Crystal record: ThCo2H2 (P6/mmm)

ThCo2H2 was modelled from ThNi2H2 (P6/mmm) by replacing Ni by Co.

How was it computed?
r2SCAN: meta-GGA DFT (our DFT code), gave the structure
PBEsol: plane-wave DFT (our DFT code), relaxed for itself
SevenNet-0: machine-learned potential, relaxed for itself
MS2: meta-GGA DFT (VASP), relaxed for itself

Computing times, on virtual CPUs of a shared Intel Xeon (Granite Rapids) server
Method | k-points | One run
r2SCAN (our DFT code) | 11×11×11 | 40 s on 1 CPU
PBEsol (our DFT code) | 11×11×11 | 19 s on 1 CPU
MS2 (VASP) | 11×11×11 | not given
SevenNet-0 | n/a | under 1 s on 1 CPU
One run is the wall time to compute the 5-atom cell from scratch, at fixed geometry with those k-points, plus any analysis of its bands, orbitals and charges, which differs between methods.

A machine-learned potential finds that this structure, once disturbed, distorts and gains at least 31 meV per atom. The properties listed below are for a state with no moment on Co. The density of states is a broadened average over interpolated bands, and can be 20% or more from the value at the Fermi level itself.

Where are the atoms?
data_ThCo2H2
_symmetry_space_group_name_H-M 'P6/mmm'
_symmetry_Int_Tables_number 191
_cell_length_a 4.178
_cell_length_b 4.178
_cell_length_c 3.665
_cell_angle_alpha 90
_cell_angle_beta 90
_cell_angle_gamma 120
loop_
_atom_site_label
_atom_site_fract_x
_atom_site_fract_y
_atom_site_fract_z
H1 0.3333 0.6667 0
Co1 0.3333 0.6667 0.5
Th1 0 0 0

What does the calculation predict?
Property | r2SCAN | PBEsol | SevenNet-0 | MS2
Formation energy (eV/atom) | −0.157 | −0.308 | −0.236 | −0.250
Volume per atom (Å³) | 11.08 | 10.80 | 11.67 | 10.83
Bulk modulus (GPa) | n/a | 161 | 131 | n/a
Density of states at E_F (states/eV per atom) | 0.64 | 0.66 | n/a | 0.65
Shear modulus (GPa) | n/a | 39 | 23 | n/a
Debye temperature from elasticity (K) | n/a | 290 | 225 | n/a
Highest phonon at Γ (cm⁻¹) | 1208 | 1176 | 694 | n/a

It has no band gap in r2SCAN, and the states at the Fermi level are mainly Co d.

What is known of its stability?
At 0 K, r2SCAN finds no imaginary vibration at the zone centre, though SevenNet-0 finds it unstable, with imaginary vibration at the zone centre (down to 696i cm⁻¹).